Relaxed structures: La3GaC

In La3GaC, a fraction x of the C atoms was replaced by B. Every composition used one cell of 10 atoms with 2 of these sites, and the atoms and the lattice relaxed.

La3GaC (C2/m), relaxed in PBEsol (VASP):
{"group": "C2/m", "cell": {"a": 15.481, "b": 3.722, "c": 8.713, "beta": 93.91}, "sites": [["C", "4i", 0.1985, 0, 0.1539], ["Ga", "4i", 0.084, 0.5, 0.5611], ["La", "4i", 0.0481, 0, 0.2631], ["La", "4i", 0.1518, 0.5, 0.9586], ["La", "4i", 0.2481, 0.5, 0.3426]]}

La6Ga2BC (Cm), relaxed in PBEsol (VASP):
{"group": "Cm", "cell": {"a": 15.494, "b": 3.806, "c": 8.758, "beta": 94.3}, "sites": [["B", "2a", 0.3003, 0.5, 0.8464], ["C", "2a", 0.1979, 0, 0.1591], ["Ga", "2a", 0.0836, 0.5, 0.558], ["Ga", "2a", 0.4169, 0, 0.4373], ["La", "2a", 0.0485, 0, 0.2622], ["La", "2a", 0.1492, 0.5, 0.9661], ["La", "2a", 0.2478, 0, 0.6493], ["La", "2a", 0.2507, 0.5, 0.3423], ["La", "2a", 0.35, 0, 0.0496], ["La", "2a", 0.4551, 0.5, 0.7297]]}

La3GaB (C2/m), relaxed in PBEsol (VASP) (doubtful: a reported test of magnetic order or of stability may not show what is said of it):
{"group": "C2/m", "cell": {"a": 15.603, "b": 4.803, "c": 6.592, "beta": 90.56}, "sites": [["B", "4i", 0.2069, 0, 0.8134], ["Ga", "4i", 0.0808, 0.5, 0.4399], ["La", "4i", 0.0383, 0, 0.7201], ["La", "4i", 0.1466, 0.5, 0.9855], ["La", "4i", 0.2252, 0, 0.3525]]}
